Relaxed structures: Ag2CuGaF6

In Ag2CuGaF6, every Ag atom was replaced by Li, Na or K. Each began in the structure of Ag2CuGaF6, and the atoms and the lattice relaxed within its symmetry.

Ag2CuGaF6 (C2/m), relaxed in PBEsol (Quantum ESPRESSO):
{"group": "C2/m", "cell": {"a": 6.734, "b": 8.63, "c": 4.912, "beta": 109.58}, "sites": [["Ag", "4g", 0, 0.1598, 0], ["Cu", "2c", 0, 0, 0.5], ["F", "4i", 0.2165, 0.5, 0.3194], ["F", "8j", 0.1489, 0.3432, 0.7541], ["Ga", "2d", 0, 0.5, 0.5]]}

Ag2CuGaF6 (C2/m), relaxed in PBEsol+D3(BJ) (our DFT code):
{"group": "C2/m", "cell": {"a": 6.661, "b": 8.535, "c": 4.84, "beta": 108.68}, "sites": [["Ag", "4g", 0, 0.1599, 0], ["Cu", "2c", 0, 0, 0.5], ["F", "4i", 0.2163, 0.5, 0.3109], ["F", "8j", 0.1502, 0.3416, 0.7508], ["Ga", "2d", 0, 0.5, 0.5]]}

Ag2CuGaF6 (C2/m), relaxed in r2SCAN+D4 (our DFT code):
{"group": "C2/m", "cell": {"a": 6.691, "b": 8.499, "c": 4.937, "beta": 108.61}, "sites": [["Ag", "4g", 0, 0.1635, 0], ["Cu", "2c", 0, 0, 0.5], ["F", "4i", 0.2165, 0.5, 0.3164], ["F", "8j", 0.1493, 0.3425, 0.7464], ["Ga", "2d", 0, 0.5, 0.5]]}

Li2CuGaF6 (C2/m), unstable to distortion according to a learned potential, relaxed in PBEsol (Quantum ESPRESSO):
{"group": "C2/m", "cell": {"a": 6.288, "b": 7.969, "c": 5.301, "beta": 119.74}, "sites": [["Cu", "2c", 0, 0, 0.5], ["F", "4i", 0.1666, 0.5, 0.2708], ["F", "8j", 0.2019, 0.3335, 0.7598], ["Ga", "2d", 0, 0.5, 0.5], ["Li", "4g", 0, 0.2864, 0]]}

Li2CuGaF6 (C2/m), unstable to distortion according to a learned potential, relaxed in PBEsol+D3(BJ) (our DFT code):
{"group": "C2/m", "cell": {"a": 6.152, "b": 7.91, "c": 5.18, "beta": 117.83}, "sites": [["Cu", "2c", 0, 0, 0.5], ["F", "4i", 0.169, 0.5, 0.2628], ["F", "8j", 0.2011, 0.3328, 0.7575], ["Ga", "2d", 0, 0.5, 0.5], ["Li", "4g", 0, 0.2857, 0]]}

Li2CuGaF6 (C2/m), unstable to distortion according to a learned potential, relaxed in r2SCAN+D4 (our DFT code):
{"group": "C2/m", "cell": {"a": 6.231, "b": 7.897, "c": 5.229, "beta": 119.03}, "sites": [["Cu", "2c", 0, 0, 0.5], ["F", "4i", 0.1651, 0.5, 0.2679], ["F", "8j", 0.2033, 0.3331, 0.7573], ["Ga", "2d", 0, 0.5, 0.5], ["Li", "4g", 0, 0.2879, 0]]}

Na2CuGaF6 (C2/m), relaxed in PBEsol (Quantum ESPRESSO):
{"group": "C2/m", "cell": {"a": 6.764, "b": 8.671, "c": 5.592, "beta": 120.03}, "sites": [["Cu", "2c", 0, 0, 0.5], ["F", "4i", 0.1887, 0.5, 0.3147], ["F", "8j", 0.1786, 0.3475, 0.7522], ["Ga", "2d", 0, 0.5, 0.5], ["Na", "4g", 0, 0.286, 0]]}

Na2CuGaF6 (C2/m), relaxed in PBEsol+D3(BJ) (our DFT code):
{"group": "C2/m", "cell": {"a": 6.637, "b": 8.482, "c": 5.502, "beta": 118.58}, "sites": [["Cu", "2c", 0, 0, 0.5], ["F", "4i", 0.1879, 0.5, 0.3055], ["F", "8j", 0.1802, 0.3447, 0.7482], ["Ga", "2d", 0, 0.5, 0.5], ["Na", "4g", 0, 0.2846, 0]]}

Na2CuGaF6 (C2/m), relaxed in r2SCAN+D4 (our DFT code):
{"group": "C2/m", "cell": {"a": 6.65, "b": 8.47, "c": 5.495, "beta": 118.71}, "sites": [["Cu", "2c", 0, 0, 0.5], ["F", "4i", 0.1857, 0.5, 0.3062], ["F", "8j", 0.1808, 0.3447, 0.7478], ["Ga", "2d", 0, 0.5, 0.5], ["Na", "4g", 0, 0.2863, 0]]}

K2CuGaF6 (C2/m), unstable to distortion according to a learned potential, relaxed in PBEsol (Quantum ESPRESSO):
{"group": "C2/m", "cell": {"a": 7.171, "b": 9.899, "c": 6.064, "beta": 122.9}, "sites": [["Cu", "2c", 0, 0, 0.5], ["F", "4i", 0.2022, 0.5, 0.3555], ["F", "8j", 0.1712, 0.3669, 0.7446], ["Ga", "2d", 0, 0.5, 0.5], ["K", "4g", 0, 0.2887, 0]]}

K2CuGaF6 (C2/m), unstable to distortion according to a learned potential, relaxed in PBEsol+D3(BJ) (our DFT code):
{"group": "C2/m", "cell": {"a": 7.056, "b": 9.754, "c": 5.985, "beta": 121.7}, "sites": [["Cu", "2c", 0, 0, 0.5], ["F", "4i", 0.2001, 0.5, 0.3462], ["F", "8j", 0.1734, 0.3655, 0.7405], ["Ga", "2d", 0, 0.5, 0.5], ["K", "4g", 0, 0.2884, 0]]}

K2CuGaF6 (C2/m), unstable to distortion according to a learned potential, relaxed in r2SCAN+D4 (our DFT code):
{"group": "C2/m", "cell": {"a": 7.068, "b": 9.864, "c": 5.999, "beta": 121.76}, "sites": [["Cu", "2c", 0, 0, 0.5], ["F", "4i", 0.1989, 0.5, 0.3483], ["F", "8j", 0.1737, 0.3673, 0.739], ["Ga", "2d", 0, 0.5, 0.5], ["K", "4g", 0, 0.2892, 0]]}

Na2CuGaF6 (C2/m), held on the lattice of Ag2CuGaF6, relaxed in r2SCAN (our DFT code):
{"group": "C2/m", "cell": {"a": 6.732, "b": 8.552, "c": 4.976, "beta": 109.21}, "sites": [["Cu", "2c", 0, 0, 0.5], ["F", "4i", 0.2126, 0.5, 0.3006], ["F", "8j", 0.1663, 0.3462, 0.7361], ["Ga", "2d", 0, 0.5, 0.5], ["Na", "4g", 0, 0.2459, 0]]}

Na2CuGaF6 (C2/m), held on the lattice of Ag2CuGaF6, relaxed in PBEsol (Quantum ESPRESSO):
{"group": "C2/m", "cell": {"a": 6.734, "b": 8.63, "c": 4.912, "beta": 109.57}, "sites": [["Cu", "2c", 0, 0, 0.5], ["F", "4i", 0.2149, 0.5, 0.2979], ["F", "8j", 0.1675, 0.3468, 0.7384], ["Ga", "2d", 0, 0.5, 0.5], ["Na", "4g", 0, 0.2408, 0]]}

Na2CuGaF6 (C2/m), held on the lattice of Ag2CuGaF6, relaxed in PBEsol+D3(BJ) (our DFT code):
{"group": "C2/m", "cell": {"a": 6.661, "b": 8.536, "c": 4.84, "beta": 108.68}, "sites": [["Cu", "2c", 0, 0, 0.5], ["F", "4i", 0.2157, 0.5, 0.2909], ["F", "8j", 0.1687, 0.3454, 0.7363], ["Ga", "2d", 0, 0.5, 0.5], ["Na", "4g", 0, 0.2381, 0]]}

Na2CuGaF6 (C2/m), held on the lattice of Ag2CuGaF6, relaxed in r2SCAN+D4 (our DFT code):
{"group": "C2/m", "cell": {"a": 6.692, "b": 8.498, "c": 4.938, "beta": 108.63}, "sites": [["Cu", "2c", 0, 0, 0.5], ["F", "4i", 0.213, 0.5, 0.2963], ["F", "8j", 0.1673, 0.3454, 0.7345], ["Ga", "2d", 0, 0.5, 0.5], ["Na", "4g", 0, 0.2437, 0]]}
